Trigonal AlNbC2 from first principles

AlNbC2 was modelled from AlVC2 (P3m1; itself made from SiC by substitution) by replacing V by Nb.

We optimised the atoms and lattice with plane-wave PBEsol in GPAW, keeping the symmetry. We then ran SCAN (VASP) on the result. For comparison we relaxed it with the machine-learned potential PET-OMat-S.

Computing times, on virtual CPUs of a shared server
Method | k-points | One run
PBEsol (GPAW) | 11×11×3 | 1.7 min on 4 CPUs
SCAN (VASP) | 11×11×3 | not given
PET-OMat-S | n/a | under 1 s on 1 CPU
One run is the wall time to compute the 12-atom cell from scratch, at fixed geometry with those k-points, plus any analysis of its bands, orbitals and charges, which differs between methods.

The density of states is a broadened average over interpolated bands, and can be 20% or more from the value at the Fermi level itself. The formation energy's elemental references include diamond-cubic C.

The crystal is trigonal (P3m1). Its primitive cell in POSCAR format:
AlNbC2
1.0
0 1.71 -2.9617
0 1.71 2.9617
13.9539 0 0
C Al Nb
6 3 3
Direct
0 0 0.8818
0 0 0.3243
0.3333 0.6667 0.7025
0.6667 0.3333 0.1559
0.6667 0.3333 0.5136
0.3333 0.6667 0.016
0.6667 0.3333 0.3705
0.6667 0.3333 0.6669
0 0 0.5091
0.3333 0.6667 0.8483
0.3333 0.6667 0.2128
0 0 0.0444

Property | Method and value
Formation energy (eV/atom) | PBEsol gives 0.104, PET-OMat-S gives 0.120
Volume per atom (Å³) | PBEsol gives 11.78, PET-OMat-S gives 12.28
Bulk modulus (GPa) | PET-OMat-S gives 163
Density of states within 0.4 eV of E_F (states/eV per atom) | PBEsol gives 0.17, SCAN gives 0.13

It has no band gap in PBEsol, and the states at the Fermi level are mainly Nb d and C p.

At 0 K, PET-OMat-S finds no imaginary vibration in a supercell of 48 atoms. In PBEsol it is unstable against its elements.